Relaxed structures: WMoTe4

Hydrostatic pressure was applied to WMoTe4. The atoms and the lattice relaxed at each pressure.

WMoTe4 (P-6m2), relaxed in rev-vdW-DF2 (Quantum ESPRESSO):
{"group": "P-6m2", "cell": {"a": 3.549, "c": 14.111}, "sites": [["Mo", "1b", 0, 0, 0.5], ["Te", "2g", 0, 0, 0.1293], ["Te", "2i", "2/3", "1/3", 0.3713], ["W", "1e", "2/3", "1/3", 0]]}

WMoTe4 (P-6m2), at 1 GPa, relaxed in rev-vdW-DF2 (Quantum ESPRESSO):
{"group": "P-6m2", "cell": {"a": 3.532, "c": 13.885}, "sites": [["Mo", "1b", 0, 0, 0.5], ["Te", "2g", 0, 0, 0.1316], ["Te", "2i", "2/3", "1/3", 0.369], ["W", "1e", "2/3", "1/3", 0]]}

WMoTe4 (P-6m2), at 2 GPa, relaxed in rev-vdW-DF2 (Quantum ESPRESSO):
{"group": "P-6m2", "cell": {"a": 3.516, "c": 13.729}, "sites": [["Mo", "1b", 0, 0, 0.5], ["Te", "2g", 0, 0, 0.1333], ["Te", "2i", "2/3", "1/3", 0.3673], ["W", "1e", "2/3", "1/3", 0]]}

WMoTe4 (P-6m2), at 3 GPa, relaxed in rev-vdW-DF2 (Quantum ESPRESSO):
{"group": "P-6m2", "cell": {"a": 3.501, "c": 13.605}, "sites": [["Mo", "1b", 0, 0, 0.5], ["Te", "2g", 0, 0, 0.1347], ["Te", "2i", "2/3", "1/3", 0.366], ["W", "1e", "2/3", "1/3", 0]]}

WMoTe4 (P-6m2), at 4 GPa, relaxed in rev-vdW-DF2 (Quantum ESPRESSO):
{"group": "P-6m2", "cell": {"a": 3.487, "c": 13.506}, "sites": [["Mo", "1b", 0, 0, 0.5], ["Te", "2g", 0, 0, 0.1359], ["Te", "2i", "2/3", "1/3", 0.3649], ["W", "1e", "2/3", "1/3", 0]]}
